Zn3CdBi2P2N8 (P1)

Zn3CdBi2P2N8 was built from Zn2InPN4 (Pmn21) by replacing 25% of the Zn by Cd in an ordered pattern, then replacing In by Bi.

Method
The geometry is from HSE06 (420 eV cutoff). Values from r2SCAN and r2SCAN+SOC follow a separate relaxation.

Computing times, on virtual CPUs of a shared AMD EPYC server
Method | k-points | One run
HSE06 | 3×3×3 | 2.3 min on 1 CPU
r2SCAN | 4×4×5 | 2.4 min on 1 CPU
r2SCAN+SOC | 4×4×5 | 2.7 min on 2 CPUs
HISS | 3×3×3 | 2.5 min on 1 CPU
One run is the wall time to compute the 16-atom cell from scratch, at fixed geometry with those k-points, plus any analysis of its bands, orbitals and charges, which differs between methods. Semilocal runs correct the energies, forces and stresses of HSE06 and HISS for a coarse k-mesh, and a single run's time leaves them out.

The formation energy's elemental references include orthorhombic P. The HSE06 k-mesh is coarse, which can put its gap about 0.05 eV off.

Structure
The crystal is triclinic (P1). Its primitive cell in POSCAR format:
Zn3CdBi2P2N8
1.0
7.2954 0.0118 -0.0079
0.0091 5.4331 -0.0305
-0.0074 -0.0292 5.1637
N P Cd Zn Bi
8 2 1 3 2
Direct
0.9769 0.6118 0.0891
0.5049 0.3902 0.5846
0.9958 0.2977 0.6789
0.5197 0.6829 0.171
0.1828 0.2065 0.1228
0.3215 0.8297 0.5844
0.8104 0.1717 0.1144
0.6932 0.8224 0.611
0.9922 0.3138 0.0073
0.5079 0.6878 0.4966
0.2481 0.8184 0.0074
0.2487 0.1826 0.5027
0.7483 0.8217 0.0004
0.7517 0.1751 0.502
0.9922 0.6831 0.5185
0.5054 0.3047 0.0118

Zn has 4 N at 2.02 to 2.22 Å; Cd has 4 N at 2.23 to 2.32 Å; Bi has 4 N at 2.21 to 2.55 Å.

Stability
At 0 K, HSE06 finds no imaginary vibration at the zone centre.

Properties
Property | HSE06 | r2SCAN | r2SCAN+SOC
Band gap (eV) | 2.06 | 1.47 | 1.34
Formation energy (eV/atom) | −0.035 | −0.140 | −0.097
Volume per atom (Å³) | 12.79 | 12.81 | 12.84
Harmonic-mean electron mass (m_e) | n/a | 0.524 | n/a

In HSE06 the gap is indirect. The hybrid HISS in a DFT program disagrees on the band gap, giving 2.59 eV.